Relaxed structures from a DFT study of Ce on Si's site in Si3N4 (P31c)

They can include metastable forms and reference structures, such as a clean host or a free molecule. Learned potentials proposed many of the starting structures, and made any amorphous part.

A periodic cell (CeN48Si35), relaxed in r2SCAN:
84
Lattice="3.8763 -6.7139 5.6197 -7.7525 0 5.6197 -3.8763 -6.7139 -5.6197" pbc="T T T"
N -3.838 -6.775 -3.961
N -2.647 -8.916 -2.562
N -6.337 -6.687 -2.573
N -2.534 -4.613 -2.575
N -5.047 -9.33 -1.312
N -8.785 -6.361 -1.25
N -1.022 -6.377 -1.259
N -1.143 -2.633 -1.272
Si -3.635 -8.34 -1.206
N -3.902 -6.631 -1.219
Si -5.533 -6.093 -1.14
Si -2.542 -5.568 -1.14
N -5.678 -4.372 -1.126
Ce -1.469 -10.212 -0.07
Si -6.173 -9.585 -0.008
Si -7.966 -7.243 0.006
Si -0.19 -7.195 0.011
Si -2.304 -2.884 0
Si -5.233 -3.222 0.055
N -6.33 -6.726 0.241
N -2.675 -4.561 0.237
N -2.878 -8.625 0.255
N -5.592 -9.014 1.544
N -1.073 -7.015 1.512
N -1.685 -2.302 1.525
N -8.767 -7.034 1.55
N -5.01 -4.032 1.56
Si 0.358 -11.794 1.746
Si -10.276 -7.884 1.657
Si -2.623 -7.765 1.674
Si -5.526 -7.278 1.671
N -3.927 -6.643 1.716
Si -3.576 -4.973 1.668
Si -1.62 -0.562 1.651
N -1.098 -10.984 1.907
N -0.046 -4.526 2.411
N -3.863 -11.165 2.49
N -7.715 -4.48 2.482
Si 1.531 -3.895 2.613
Si -4.095 -12.851 2.827
Si -5.229 -10.149 2.808
Si -7.97 -6.158 2.829
Si -0.248 -6.221 2.8
Si -6.164 -3.809 2.798
Si -1.361 -3.452 2.788
Si -9.052 -3.439 2.801
N -6.508 -11.31 3.027
Si -2.319 -10.522 2.955
N 1.302 -6.972 3.006
N -2.641 -4.584 3.046
N -6.531 -2.131 3.036
N -2.661 -8.815 3.052
N -6.339 -6.699 3.065
N 2.269 -4.743 3.865
N -4.985 -9.37 4.349
Si 2.238 -6.359 4.309
N -5.535 -4.382 4.301
N -1.029 -6.384 4.355
Si -6.475 -12.312 4.45
Si -3.555 -8.395 4.477
N -3.877 -6.698 4.489
Si -5.499 -6.105 4.464
Si -2.561 -5.573 4.466
Si -7.411 -1.744 4.471
N -7.587 -8.795 5.226
N 0.006 -8.926 5.32
N -3.852 -2.199 5.251
Si -5.178 -3.247 5.541
Si -6.148 -9.596 5.609
Si -0.224 -7.238 5.634
N -6.677 -11.272 5.834
N 1.44 -6.693 5.821
N -2.649 -4.559 5.845
N -6.48 -2.144 5.844
N -2.621 -8.771 5.866
N -6.318 -6.61 5.888
N -5.012 -4.057 7.034
N -5.485 -9.057 7.115
Si -5.512 -7.325 7.234
N -1.026 -6.986 7.17
Si -2.563 -7.799 7.29
N -3.896 -6.692 7.301
Si -3.577 -4.989 7.261
N -3.858 -6.787 10.079

A periodic cell (CeN48Si35, charge +2), relaxed in r2SCAN:
84
Lattice="3.8763 -6.7139 5.6197 -7.7525 0 5.6197 -3.8763 -6.7139 -5.6197" pbc="T T T"
N -3.847 -6.76 -3.954
N -2.628 -8.933 -2.564
N -6.327 -6.695 -2.57
N -2.598 -4.582 -2.578
N -5.04 -9.358 -1.294
N -8.782 -6.382 -1.254
N -1.031 -6.374 -1.267
Si -3.619 -8.389 -1.188
N -3.891 -6.685 -1.192
N -5.609 -4.388 -1.228
N -1.148 -2.617 -1.248
Si -5.522 -6.111 -1.144
Si -2.573 -5.569 -1.148
Ce -1.129 -10.044 -0.413
Si -6.169 -9.599 0.008
Si -7.963 -7.252 0.014
Si -5.223 -3.262 0.017
Si -2.309 -2.892 0.019
Si -0.189 -7.053 0.052
N -2.735 -8.729 0.224
N -6.33 -6.723 0.241
N -2.672 -4.577 0.24
N -5.561 -9.021 1.542
N -1.061 -7.021 1.525
N -5.03 -4.078 1.536
N -1.695 -2.32 1.549
N -1.158 -10.93 1.646
N -8.768 -7.03 1.555
Si 0.328 -11.771 1.709
Si -10.276 -7.869 1.657
Si -2.599 -7.818 1.656
Si -5.515 -7.288 1.66
N -3.901 -6.69 1.687
Si -3.579 -5.003 1.66
Si -1.623 -0.595 1.674
N -0.108 -4.539 2.365
N -3.887 -11.2 2.491
N -7.731 -4.483 2.505
Si 1.44 -3.902 2.57
Si -4.086 -12.883 2.826
Si -2.317 -10.549 2.846
Si -5.22 -10.156 2.803
Si -7.957 -6.161 2.82
Si -0.272 -6.213 2.828
Si -6.166 -3.815 2.795
Si -1.405 -3.464 2.801
Si -9.057 -3.443 2.849
N -2.63 -8.845 3.025
N 1.334 -6.901 3.004
N -6.53 -2.138 3.045
N -6.57 -11.254 3.073
N -6.328 -6.709 3.062
N -2.668 -4.603 3.058
N 1.997 -4.761 3.97
N -4.928 -9.382 4.342
N -5.529 -4.388 4.305
N -1.026 -6.399 4.37
Si 2.212 -6.394 4.406
Si -5.466 -6.102 4.432
Si -6.443 -12.318 4.453
Si -3.497 -8.408 4.453
N -3.862 -6.72 4.482
Si -2.556 -5.583 4.479
Si -7.408 -1.737 4.478
N 0.004 -8.95 5.311
N -7.377 -8.644 5.279
N -3.853 -2.217 5.291
Si -5.186 -3.261 5.558
Si -5.966 -9.617 5.662
Si -0.235 -7.275 5.651
N -6.615 -11.239 5.83
N -2.605 -8.799 5.857
N 1.427 -6.769 5.859
N -6.285 -6.585 5.895
N -2.648 -4.57 5.862
N -6.486 -2.148 5.859
N -5.044 -4.112 7.064
N -5.432 -9.036 7.166
N -1.024 -7.015 7.181
Si -2.545 -7.831 7.29
Si -5.466 -7.309 7.255
N -3.864 -6.697 7.306
Si -3.565 -4.999 7.264
N -3.866 -6.755 10.094

A periodic cell (CeN48Si35, charge -2), relaxed in r2SCAN:
84
Lattice="3.8763 -6.7139 5.6197 -7.7525 0 5.6197 -3.8763 -6.7139 -5.6197" pbc="T T T"
N -3.693 -6.9 -4.001
Si -5.438 -6.985 -3.948
Si -3.461 -5.218 -3.893
N -2.599 -8.928 -2.556
N -2.571 -4.577 -2.585
N -6.427 -6.795 -2.494
N -5.004 -9.319 -1.304
N -3.913 -6.604 -1.255
N -1.046 -6.38 -1.263
N -1.153 -2.614 -1.271
Si -3.584 -8.314 -1.208
N -8.801 -6.349 -1.245
Si -5.541 -6.031 -1.196
N -5.638 -4.298 -1.208
Si -2.561 -5.538 -1.142
Si -6.137 -9.565 -0.009
Si -0.266 -7.271 0.026
Si -7.931 -7.228 -0.022
Si -5.255 -3.195 0.021
Si -2.302 -2.813 0.041
Ce -1.693 -10.433 0.159
N -2.854 -8.563 0.248
N -6.314 -6.667 0.228
N -2.671 -4.514 0.233
N -5.588 -8.984 1.547
N -8.708 -7.069 1.542
N -1.105 -6.96 1.533
N -5.028 -4.014 1.533
N -1.681 -2.196 1.531
Si -10.188 -7.974 1.647
Si -2.628 -7.783 1.698
Si -5.512 -7.239 1.654
N -3.925 -6.601 1.724
Si -3.574 -4.943 1.658
N -1.232 -11.736 1.916
N -0.029 -4.485 2.43
N -3.834 -11.131 2.476
N -7.737 -4.479 2.491
Si 1.573 -3.893 2.66
Si -4.099 -12.82 2.838
Si -2.199 -10.401 2.798
Si -5.196 -10.12 2.823
Si -7.972 -6.169 2.834
Si -0.26 -6.176 2.792
Si -6.178 -3.803 2.779
Si -9.073 -3.422 2.801
Si -1.353 -3.375 2.76
N -6.483 -11.303 3.02
N 1.29 -6.939 2.983
N -2.638 -4.533 3.038
N -6.538 -2.126 3.03
N -2.791 -8.714 3.128
N -6.342 -6.688 3.059
N 2.349 -4.722 3.873
N -1.043 -6.353 4.349
Si 2.244 -6.334 4.274
N -5.537 -4.378 4.28
N -5.068 -9.343 4.386
Si -6.487 -12.298 4.452
Si -3.639 -8.359 4.53
N -3.911 -6.643 4.539
Si -5.533 -6.098 4.471
Si -2.575 -5.54 4.455
Si -7.408 -1.746 4.478
N -3.82 -2.193 5.239
N -0.012 -8.892 5.328
N -7.742 -8.892 5.353
Si -5.139 -3.258 5.517
Si -6.256 -9.602 5.632
Si -0.231 -7.207 5.63
N 1.416 -6.663 5.77
N -2.642 -4.535 5.846
N -6.438 -2.179 5.81
N -6.653 -11.303 5.858
N -2.656 -8.759 5.885
N -6.369 -6.653 5.859
N -5.005 -4.058 7.021
N -5.503 -9.051 7.116
Si -5.541 -7.32 7.215
N -1.048 -6.949 7.164
Si -2.572 -7.78 7.295
N -3.916 -6.682 7.304
Si -3.569 -4.979 7.268
N -3.858 -6.793 10.071

A periodic cell (CeN48Si35, charge -2, atomic moments summing to 1.3 μB), relaxed in r2SCAN:
84
Lattice="3.8763 -6.7139 5.6197 -7.7525 0 5.6197 -3.8763 -6.7139 -5.6197" pbc="T T T"
N -3.844 -6.773 -3.988
N -2.661 -8.878 -2.609
N -6.344 -6.691 -2.579
N -2.499 -4.657 -2.596
N -5.079 -9.3 -1.323
N -8.769 -6.356 -1.26
N -1.137 -2.657 -1.28
Si -3.601 -8.386 -1.195
N -3.905 -6.641 -1.243
N -1.015 -6.383 -1.248
Si -5.521 -6.097 -1.153
Si -2.545 -5.59 -1.154
N -5.738 -4.378 -1.074
Ce -1.644 -10.381 -0.029
Si -6.179 -9.584 -0.011
Si -0.211 -7.265 0.016
Si -7.956 -7.234 -0.005
Si -2.306 -2.889 -0.01
Si -5.247 -3.223 0.066
N -6.317 -6.734 0.238
N -2.683 -4.566 0.226
N -2.884 -8.566 0.27
N -5.603 -9.013 1.548
N -8.759 -7.03 1.534
N -1.064 -6.993 1.534
N -1.693 -2.3 1.514
Si -10.284 -7.869 1.627
N -4.997 -4.022 1.569
Si -1.621 -0.55 1.639
Si 0.337 -11.786 1.72
Si -2.607 -7.762 1.672
Si -5.516 -7.277 1.672
N -3.925 -6.63 1.747
Si -3.568 -4.973 1.67
N -1.05 -10.963 2.032
N -0.031 -4.515 2.436
N -3.839 -11.146 2.489
N -7.707 -4.488 2.468
Si 1.554 -3.866 2.662
Si -4.093 -12.833 2.82
Si -5.216 -10.143 2.813
Si -7.981 -6.165 2.834
Si -0.225 -6.212 2.814
Si -6.164 -3.817 2.792
Si -9.057 -3.456 2.782
Si -1.349 -3.442 2.793
N -6.461 -11.327 3.012
Si -2.295 -10.498 2.986
N 1.309 -6.976 3.048
N -2.635 -4.577 3.049
N -6.526 -2.141 3.018
N -2.668 -8.794 3.076
N -6.342 -6.698 3.063
N 2.497 -4.77 3.69
Si 2.303 -6.291 4.324
N -5.542 -4.385 4.296
N -5.002 -9.362 4.359
N -1.04 -6.382 4.359
Si -6.471 -12.305 4.457
Si -3.576 -8.388 4.486
N -3.889 -6.689 4.502
Si -5.518 -6.113 4.481
Si -2.57 -5.562 4.48
Si -7.409 -1.756 4.452
N -7.647 -8.84 5.231
N -3.85 -2.186 5.229
N -0.005 -8.935 5.316
Si -5.178 -3.23 5.519
Si -6.215 -9.596 5.606
Si -0.221 -7.239 5.624
N -6.62 -11.291 5.845
N 1.427 -6.691 5.814
N -6.475 -2.134 5.816
N -2.627 -8.76 5.872
N -6.336 -6.624 5.897
N -2.674 -4.553 5.859
N -5.026 -4.009 7.001
N -5.497 -9.061 7.116
N -1.027 -6.981 7.164
Si -2.573 -7.782 7.291
Si -5.534 -7.328 7.255
N -3.912 -6.691 7.299
Si -3.635 -4.968 7.311
N -3.818 -6.815 10.066

A periodic cell (CeN48Si35, charge -4), relaxed in r2SCAN:
84
Lattice="3.8763 -6.7139 5.6197 -7.7525 0 5.6197 -3.8763 -6.7139 -5.6197" pbc="T T T"
N -3.898 -6.734 -3.961
N -2.742 -8.864 -2.566
N -6.421 -6.664 -2.574
N -2.552 -4.641 -2.578
N -5.109 -9.331 -1.279
N -1.161 -2.682 -1.252
Si -3.664 -8.357 -1.164
N -3.948 -6.64 -1.192
N -8.816 -6.381 -1.207
N -1.035 -6.371 -1.224
Si -5.594 -6.107 -1.175
N -5.655 -4.378 -1.177
Si -2.583 -5.578 -1.135
Ce -1.338 -10.226 -0.461
Si -6.237 -9.614 0.026
Si -8.022 -7.24 0.015
Si -0.161 -7.186 0.045
Si -5.262 -3.258 0.038
Si -2.334 -2.861 0.016
N -2.872 -8.664 0.262
N -6.36 -6.73 0.251
N -2.705 -4.564 0.25
N -1.05 -7.016 1.542
N -5.604 -9.023 1.562
Si -2.597 -7.796 1.644
N -8.802 -7.053 1.587
N -5.045 -4.059 1.556
N -1.747 -2.309 1.566
Si 0.354 -11.75 1.668
Si -10.352 -7.869 1.661
Si -5.537 -7.285 1.67
N -3.929 -6.664 1.721
Si -3.594 -4.991 1.682
Si -1.697 -0.549 1.674
N -0.99 -10.795 1.766
N -3.661 -11.107 2.384
N -0.153 -4.509 2.36
N -7.743 -4.495 2.483
Si -5.055 -10.181 2.745
Si -4.287 -12.711 2.806
N -5.904 -11.678 2.766
Si -8.003 -6.173 2.846
Si -0.246 -6.175 2.832
Si 1.462 -3.971 2.782
Si -6.196 -3.812 2.807
Si -1.413 -3.45 2.814
Si -9.081 -3.447 2.815
Si -2.169 -10.47 2.857
N 1.368 -6.767 3.036
N -6.57 -2.148 3.034
N -2.606 -8.778 3.067
N -6.35 -6.688 3.069
N -2.702 -4.584 3.082
N -7.97 -11.276 3.555
Si -6.611 -12.218 4.342
N -4.94 -9.405 4.321
N -5.565 -4.38 4.303
N -1.053 -6.383 4.378
Si 2.244 -6.025 4.439
Si -3.541 -8.403 4.463
N -3.895 -6.713 4.489
Si -5.51 -6.102 4.488
Si -2.596 -5.564 4.528
Si -7.459 -1.723 4.477
N -7.473 -8.719 5.214
N -0.041 -8.979 5.267
N -3.911 -2.216 5.332
Si -6.103 -9.592 5.617
Si -0.228 -7.287 5.637
Si -5.253 -3.275 5.608
N 1.402 -6.868 5.828
N -6.529 -2.133 5.848
N -6.529 -11.264 5.853
N -2.649 -8.811 5.871
N -6.307 -6.562 5.922
N -2.763 -4.549 5.878
N -5.177 -4.135 7.041
N -5.492 -9.021 7.155
N -1.016 -7.082 7.155
Si -2.577 -7.802 7.289
Si -5.495 -7.264 7.29
N -3.879 -6.697 7.296
Si -3.651 -4.938 7.522
N -3.901 -6.814 10.117

A periodic cell (CeN48Si35, charge -4, atomic moments summing to 1.4 μB), relaxed in r2SCAN:
84
Lattice="3.8763 -6.7139 5.6197 -7.7525 0 5.6197 -3.8763 -6.7139 -5.6197" pbc="T T T"
N -3.893 -6.723 -3.966
N -2.776 -8.839 -2.592
N -6.412 -6.635 -2.583
N -2.506 -4.673 -2.584
N -5.108 -9.325 -1.288
N -1.15 -2.713 -1.264
Si -3.664 -8.34 -1.176
N -3.952 -6.621 -1.202
N -8.814 -6.375 -1.222
N -1.028 -6.382 -1.232
Si -5.59 -6.086 -1.173
Si -2.568 -5.587 -1.138
N -5.676 -4.358 -1.13
Ce -1.46 -10.353 -0.287
Si -6.229 -9.623 0.025
Si -0.18 -7.252 0.016
Si -8.013 -7.242 0.001
Si -2.324 -2.871 0.002
Si -5.241 -3.224 0.051
N -6.357 -6.727 0.242
N -2.708 -4.559 0.239
N -2.882 -8.624 0.251
N -1.043 -7.023 1.531
N -1.757 -2.268 1.537
N -5.599 -9.012 1.555
Si -10.354 -7.863 1.642
Si -2.596 -7.785 1.641
N -8.799 -7.051 1.567
N -5.022 -4.037 1.56
Si -1.692 -0.503 1.644
Si 0.364 -11.749 1.688
Si -5.53 -7.276 1.659
N -3.925 -6.649 1.723
Si -3.588 -4.982 1.677
N -0.944 -10.772 1.905
N -0.172 -4.486 2.301
N -3.671 -11.082 2.403
N -7.719 -4.499 2.47
Si -4.271 -12.694 2.81
N -5.976 -11.59 2.814
Si -5.063 -10.146 2.76
Si -8.004 -6.175 2.837
Si -0.239 -6.15 2.803
Si 1.425 -3.924 2.802
Si -6.174 -3.824 2.808
Si -9.067 -3.465 2.795
Si -1.419 -3.423 2.79
Si -2.177 -10.45 2.916
N 1.369 -6.781 2.995
N -6.54 -2.163 3.031
N -2.622 -8.76 3.075
N -6.347 -6.69 3.055
N -2.701 -4.566 3.073
N -8.115 -11.522 3.633
N -4.951 -9.381 4.335
Si 2.353 -6.08 4.3
N -5.563 -4.393 4.317
Si -6.621 -12.267 4.371
N -1.047 -6.352 4.355
Si -3.545 -8.386 4.476
N -3.89 -6.699 4.489
Si -5.513 -6.116 4.478
Si -2.594 -5.544 4.521
Si -7.43 -1.799 4.485
N -7.547 -8.793 5.169
N -0.015 -8.929 5.281
N -3.9 -2.218 5.324
Si -6.153 -9.604 5.6
Si -0.204 -7.218 5.622
Si -5.222 -3.293 5.623
N 1.415 -6.705 5.811
N -6.535 -11.284 5.855
N -2.635 -8.79 5.874
N -6.316 -6.622 5.889
N -2.764 -4.557 5.892
N -6.51 -2.173 5.862
N -5.509 -9.046 7.139
N -1.019 -7.028 7.147
N -5.144 -4.104 7.088
Si -2.562 -7.8 7.294
Si -5.498 -7.299 7.256
N -3.882 -6.722 7.293
Si -3.684 -4.971 7.565
N -3.858 -6.912 10.16

A periodic cell (CeN48Si35, charge -3, atomic moments summing to 0.8 μB), relaxed in r2SCAN:
84
Lattice="3.8763 -6.7139 5.6197 -7.7525 0 5.6197 -3.8763 -6.7139 -5.6197" pbc="T T T"
N -3.682 -6.912 -4.014
Si -5.442 -6.953 -3.934
Si -3.493 -5.217 -3.89
N -2.596 -8.936 -2.555
N -2.582 -4.583 -2.587
N -6.457 -6.843 -2.468
N -4.998 -9.334 -1.299
N -3.918 -6.608 -1.266
N -1.051 -6.374 -1.267
N -1.156 -2.623 -1.27
Si -3.585 -8.317 -1.206
N -8.804 -6.345 -1.239
Si -5.548 -6.029 -1.214
N -5.631 -4.302 -1.196
Si -2.57 -5.539 -1.144
Si -6.131 -9.57 -0.002
Si -0.282 -7.276 0.024
Si -7.922 -7.228 -0.029
Si -5.261 -3.194 0.025
Si -2.306 -2.811 0.048
Ce -1.723 -10.449 0.155
N -2.861 -8.544 0.249
N -6.308 -6.665 0.23
N -2.676 -4.515 0.233
N -8.693 -7.086 1.54
N -1.112 -6.954 1.533
N -5.031 -4.014 1.539
N -1.677 -2.208 1.535
N -5.592 -8.984 1.554
Si -10.181 -7.98 1.647
Si -2.622 -7.805 1.715
Si -5.507 -7.239 1.656
N -3.924 -6.601 1.728
Si -3.576 -4.948 1.659
N -1.274 -11.848 1.943
N -0.026 -4.494 2.436
N -3.803 -11.118 2.485
N -7.749 -4.478 2.485
Si 1.58 -3.9 2.651
Si -4.091 -12.799 2.843
Si -2.093 -10.347 2.788
Si -5.162 -10.119 2.83
Si -7.977 -6.171 2.831
Si -0.264 -6.187 2.796
Si -6.189 -3.804 2.775
Si -9.092 -3.424 2.797
Si -1.349 -3.381 2.761
N -6.463 -11.306 3.02
N 1.276 -6.964 2.988
N -2.639 -4.536 3.041
N -6.542 -2.129 3.031
N -2.857 -8.695 3.148
N -6.345 -6.683 3.061
N 2.395 -4.758 3.806
Si 2.25 -6.343 4.266
N -5.546 -4.375 4.275
N -5.085 -9.351 4.403
N -1.05 -6.358 4.354
Si -6.492 -12.297 4.458
Si -5.544 -6.092 4.478
Si -2.582 -5.544 4.459
Si -7.409 -1.753 4.481
Si -3.668 -8.357 4.552
N -3.927 -6.633 4.565
N -3.81 -2.194 5.23
N -7.752 -8.88 5.305
N -0.018 -8.892 5.341
Si -5.131 -3.254 5.506
Si -6.289 -9.606 5.633
Si -0.229 -7.205 5.636
N 1.421 -6.684 5.755
N -6.432 -2.186 5.807
N -6.676 -11.304 5.86
N -2.661 -8.755 5.896
N -6.383 -6.646 5.865
N -2.642 -4.538 5.851
N -4.999 -4.05 7.006
N -5.516 -9.051 7.111
Si -5.551 -7.322 7.218
N -1.05 -6.937 7.168
Si -2.572 -7.772 7.302
N -3.923 -6.682 7.311
Si -3.571 -4.975 7.282
N -3.852 -6.805 10.068

A periodic cell (CeN48Si35, charge -1, atomic moments summing to 0.9 μB), relaxed in r2SCAN:
84
Lattice="3.8763 -6.7139 5.6197 -7.7525 0 5.6197 -3.8763 -6.7139 -5.6197" pbc="T T T"
N -3.826 -6.774 -3.98
N -2.656 -8.9 -2.588
N -6.341 -6.688 -2.576
N -2.489 -4.63 -2.581
N -5.025 -9.321 -1.31
N -3.909 -6.595 -1.252
N -8.775 -6.357 -1.259
N -1.019 -6.389 -1.254
N -1.132 -2.637 -1.278
Si -3.613 -8.306 -1.216
Si -5.533 -6.073 -1.149
Si -2.529 -5.565 -1.143
N -5.735 -4.359 -1.069
Ce -1.701 -10.367 0.041
Si -6.16 -9.578 -0.011
Si -0.221 -7.272 0.011
Si -7.956 -7.238 -0.004
Si -2.296 -2.877 -0.005
Si -5.236 -3.205 0.071
N -2.884 -8.53 0.24
N -6.318 -6.73 0.234
N -2.67 -4.551 0.235
N -5.59 -9.009 1.545
N -8.755 -7.036 1.541
N -1.078 -6.983 1.522
N -1.679 -2.288 1.519
Si -10.271 -7.881 1.642
N -4.988 -4.003 1.574
Si -1.608 -0.542 1.643
Si -2.62 -7.745 1.668
Si -5.518 -7.27 1.669
N -3.93 -6.616 1.741
Si -3.564 -4.958 1.673
Si 0.368 -11.788 1.751
N -1.062 -11.015 2.028
N -0.017 -4.513 2.429
N -3.842 -11.144 2.485
N -7.698 -4.483 2.477
Si 1.571 -3.882 2.63
Si -4.091 -12.836 2.822
Si -5.223 -10.138 2.815
Si -7.974 -6.16 2.834
Si -0.232 -6.211 2.794
Si -6.155 -3.808 2.799
Si -9.038 -3.442 2.786
Si -1.333 -3.437 2.786
N -6.481 -11.321 3.018
Si -2.296 -10.5 2.993
N 1.302 -6.989 3.002
N -2.62 -4.569 3.047
N -6.523 -2.13 3.026
N -2.672 -8.796 3.061
N -6.341 -6.701 3.06
N 2.37 -4.756 3.8
Si 2.268 -6.34 4.271
N -5.532 -4.386 4.301
N -5.016 -9.358 4.36
N -1.021 -6.371 4.352
Si -6.472 -12.306 4.457
Si -3.578 -8.389 4.483
N -3.88 -6.686 4.494
Si -5.512 -6.115 4.468
Si -2.558 -5.564 4.466
Si -7.4 -1.747 4.462
N -3.837 -2.193 5.232
N -7.693 -8.875 5.277
N 0.009 -8.917 5.32
Si -5.164 -3.239 5.526
Si -6.228 -9.604 5.61
Si -0.211 -7.224 5.624
N -6.646 -11.302 5.849
N 1.453 -6.669 5.804
N -2.643 -4.553 5.848
N -6.463 -2.139 5.827
N -2.622 -8.752 5.867
N -6.336 -6.65 5.87
N -5 -4.035 7.014
N -5.487 -9.069 7.105
Si -5.524 -7.34 7.221
N -1.021 -6.972 7.161
Si -2.564 -7.783 7.288
N -3.906 -6.689 7.295
Si -3.585 -4.982 7.273
N -3.84 -6.8 10.069

A periodic cell (CeN48Si35, charge +1, atomic moments summing to 0.8 μB), relaxed in r2SCAN:
84
Lattice="3.8763 -6.7139 5.6197 -7.7525 0 5.6197 -3.8763 -6.7139 -5.6197" pbc="T T T"
N -3.84 -6.763 -3.959
N -2.633 -8.934 -2.56
N -6.328 -6.696 -2.571
N -2.58 -4.594 -2.576
N -5.044 -9.355 -1.303
N -8.784 -6.38 -1.252
N -1.022 -6.376 -1.261
N -1.143 -2.623 -1.253
Si -3.621 -8.387 -1.184
N -3.889 -6.678 -1.202
N -5.628 -4.383 -1.211
Si -5.518 -6.106 -1.147
Si -2.562 -5.575 -1.145
Ce -1.188 -10.058 -0.338
Si -6.166 -9.596 0.002
Si -7.96 -7.25 0.013
Si -0.167 -7.089 0.043
Si -5.228 -3.258 0.022
Si -2.307 -2.891 0.015
N -2.778 -8.728 0.237
N -6.325 -6.724 0.241
N -2.672 -4.575 0.24
N -5.57 -9.021 1.544
N -1.058 -7.031 1.518
N -5.025 -4.07 1.539
N -1.689 -2.316 1.542
Si -2.602 -7.816 1.647
N -8.764 -7.031 1.557
Si 0.327 -11.77 1.72
N -1.145 -10.935 1.692
Si -10.275 -7.874 1.665
Si -5.511 -7.286 1.665
N -3.901 -6.683 1.693
Si -3.578 -5.001 1.662
Si -1.618 -0.585 1.666
N -0.101 -4.543 2.357
N -3.879 -11.194 2.489
N -7.724 -4.484 2.501
Si 1.454 -3.908 2.584
Si -4.085 -12.873 2.827
Si -5.217 -10.158 2.804
Si -7.956 -6.162 2.827
Si -0.258 -6.224 2.817
Si -6.162 -3.814 2.797
Si -1.393 -3.466 2.793
Si -9.054 -3.445 2.837
Si -2.31 -10.54 2.855
N -2.633 -8.836 3.03
N 1.318 -6.954 3.005
N -6.529 -2.137 3.044
N -6.556 -11.265 3.065
N -6.325 -6.705 3.066
N -2.664 -4.599 3.057
N 2.031 -4.764 3.949
N -4.928 -9.387 4.343
N -5.524 -4.383 4.305
N -1.025 -6.398 4.364
Si 2.205 -6.39 4.376
Si -5.47 -6.102 4.449
Si -6.452 -12.317 4.454
Si -3.505 -8.403 4.455
N -3.862 -6.715 4.486
Si -2.556 -5.582 4.476
Si -7.407 -1.736 4.478
N -7.395 -8.669 5.238
N 0.003 -8.95 5.314
N -3.849 -2.212 5.283
Si -6.003 -9.609 5.646
Si -0.232 -7.271 5.647
Si -5.181 -3.256 5.558
N -6.632 -11.244 5.83
N 1.429 -6.764 5.848
N -2.605 -8.791 5.859
N -6.285 -6.56 5.908
N -2.649 -4.568 5.86
N -6.48 -2.143 5.858
N -5.033 -4.091 7.064
N -5.43 -9.045 7.15
Si -5.478 -7.312 7.25
N -1.024 -7.008 7.179
Si -2.551 -7.822 7.291
N -3.871 -6.696 7.31
Si -3.569 -4.997 7.266
N -3.87 -6.76 10.09

A periodic cell (CeN48Si35), relaxed in r2SCAN:
84
Lattice="3.8763 -6.7139 5.6197 -7.7525 0 5.6197 -3.8763 -6.7139 -5.6197" pbc="T T T"
N -3.885 -6.734 -3.957
N -2.618 -8.845 -2.62
N -6.317 -6.695 -2.592
N -2.622 -4.633 -2.588
N -1.568 -11.142 -1.318
N -5.092 -9.299 -1.338
N -8.816 -6.441 -1.318
N -1.04 -6.395 -1.262
N -1.17 -2.623 -1.28
Si -3.558 -8.489 -1.222
N -5.506 -4.495 -1.208
N -3.854 -6.783 -1.095
Si -5.499 -6.208 -1.124
Si -2.578 -5.603 -1.14
Si -0.1 -7.237 -0.062
Si -1.335 -10.037 -0.008
Si -6.177 -9.596 -0.028
Si -8.054 -7.299 -0.035
Si -5.258 -3.221 -0.039
Si -2.332 -2.881 -0.03
N -2.711 -9.078 0.089
N -6.444 -6.774 0.179
N -2.715 -4.558 0.218
N -5.514 -8.998 1.518
N -8.824 -6.999 1.504
N -0.702 -6.844 1.458
N -1.713 -2.318 1.506
Si 0.319 -11.749 1.647
N -1.151 -10.835 1.555
Si -10.323 -7.849 1.625
Si -5.699 -7.251 1.636
N -4.296 -6.362 1.641
Si -3.68 -4.824 1.645
N -5.029 -3.816 1.569
Si -1.638 -0.585 1.635
Ce -2.633 -7.67 1.761
N -3.877 -11.218 2.515
N -7.755 -4.466 2.493
N 0.057 -4.41 2.549
Si -4.093 -12.9 2.803
Si -5.216 -10.158 2.814
Si -8.044 -6.146 2.809
Si -0.081 -6.092 2.806
Si -6.204 -3.768 2.809
Si 1.645 -3.809 2.814
Si -9.115 -3.444 2.812
Si -1.346 -3.441 2.778
Si -2.277 -10.663 2.883
N -6.503 -11.307 3.007
N 1.517 -6.674 3.026
N -2.61 -4.624 2.981
N -6.463 -6.773 3.073
N -6.562 -2.107 3.074
N -2.587 -9.071 3.343
N -3.818 -6.77 4.332
N -0.988 -6.401 4.289
N -5.544 -4.427 4.293
Si -6.439 -12.301 4.436
N -5.077 -9.351 4.357
Si -5.466 -6.164 4.362
Si -2.525 -5.599 4.417
Si 2.3 -6.136 4.454
Si -7.455 -1.707 4.475
Si -3.597 -8.495 4.561
N -0.013 -8.928 5.232
N -7.76 -8.951 5.322
N -3.898 -2.27 5.311
Si -6.205 -9.616 5.638
Si -0.202 -7.254 5.588
Si -5.239 -3.313 5.6
N -6.545 -11.308 5.839
N -6.19 -6.784 5.764
N 1.435 -6.723 5.824
N -2.645 -4.587 5.807
N -6.515 -2.149 5.838
N -2.679 -8.838 5.927
N -1.001 -7.036 7.132
N -5.017 -4.117 7.125
N -5.572 -9.033 7.16
Si -5.462 -7.298 7.245
N -3.835 -6.712 7.248
Si -3.54 -5.018 7.238
Si -2.532 -7.835 7.304
N -3.849 -6.727 10.105
